Relaxed structures: Sn4SSe3

Superlattices of Sn4SSe3 and Pb4SSe3 were built with (001) interfaces. Each has n planes of Sn and then n of Pb, and n was varied. Indices refer to the conventional cell of the ordered crystal (Pm). Each stands free: its atoms and lattice relaxed, so the two kinds of layer share one in-plane lattice. The two pure crystals are given unstrained, in the same structure.

Sn4SSe3 (Pm), relaxed in rev-vdW-DF2 (Quantum ESPRESSO):
{"group": "Pm", "cell": {"a": 4.429, "b": 4.162, "c": 11.626, "beta": 90.04}, "sites": [["S", "1b", 0.0188, 0.5, 0.6467], ["Se", "1a", 0.5213, 0, 0.8543], ["Se", "1a", 0.9741, 0, 0.3584], ["Se", "1b", 0.471, 0.5, 0.1462], ["Sn", "1a", 0.6292, 0, 0.6189], ["Sn", "1a", 0.8948, 0, 0.1202], ["Sn", "1b", 0.0939, 0.5, 0.8724], ["Sn", "1b", 0.3968, 0.5, 0.383]]}

Sn2Pb2SSe3 (Pm), 4 + 4 superlattice, relaxed in rev-vdW-DF2 (Quantum ESPRESSO):
{"group": "Pm", "cell": {"a": 4.362, "b": 4.256, "c": 24.01, "beta": 90.07}, "sites": [["Pb", "1a", 0.6711, 0, 0.56], ["Pb", "1a", 0.687, 0, 0.8178], ["Pb", "1b", 0.1696, 0.5, 0.6885], ["Pb", "1b", 0.1764, 0.5, 0.4295], ["S", "1b", 0.1281, 0.5, 0.313], ["S", "1b", 0.1526, 0.5, 0.8233], ["Se", "1a", 0.0331, 0, 0.1805], ["Se", "1a", 0.6245, 0, 0.9388], ["Se", "1a", 0.659, 0, 0.6866], ["Se", "1a", 0.6637, 0, 0.4272], ["Se", "1b", 0.1603, 0.5, 0.5642], ["Se", "1b", 0.5245, 0.5, 0.0745], ["Sn", "1a", 0.7433, 0, 0.3054], ["Sn", "1a", 0.9533, 0, 0.0638], ["Sn", "1b", 0.1931, 0.5, 0.9369], ["Sn", "1b", 0.4603, 0.5, 0.1899]]}
